Relaxed structures: KInS2

Biaxial strain was applied to KInS2 in the (0001) plane. Positive strain is tensile. The atoms and the rest of the lattice relaxed, so that the only stress is the imposed one.

KInS2 (R-3m), relaxed in PBEsol (VASP):
{"group": "R-3m", "cell": {"a": 3.877, "c": 21.69}, "sites": [["In", "3a", 0, 0, 0], ["K", "3b", 0, 0, 0.5], ["S", "6c", 0, 0, 0.2678]]}

KInS2 (R-3m), -0.75% biaxial strain in the (0001) plane, relaxed in PBEsol (VASP):
{"group": "R-3m", "cell": {"a": 3.848, "c": 21.801}, "sites": [["In", "3a", 0, 0, 0], ["K", "3b", 0, 0, 0.5], ["S", "6c", 0, 0, 0.2676]]}

KInS2 (R-3m), +0.75% biaxial strain in the (0001) plane, relaxed in PBEsol (VASP):
{"group": "R-3m", "cell": {"a": 3.906, "c": 21.577}, "sites": [["In", "3a", 0, 0, 0], ["K", "3b", 0, 0, 0.5], ["S", "6c", 0, 0, 0.2679]]}

KInS2 (R-3m), +1.5% biaxial strain in the (0001) plane, relaxed in PBEsol (VASP):
{"group": "R-3m", "cell": {"a": 3.935, "c": 21.465}, "sites": [["In", "3a", 0, 0, 0], ["K", "3b", 0, 0, 0.5], ["S", "6c", 0, 0, 0.268]]}

KInS2 (R-3m), +1.5% biaxial strain in the (0001) plane, other dimensions held, relaxed in PBEsol (VASP):
{"group": "R-3m", "cell": {"a": 3.935, "c": 21.69}, "sites": [["In", "3a", 0, 0, 0], ["K", "3b", 0, 0, 0.5], ["S", "6c", 0, 0, 0.2684]]}
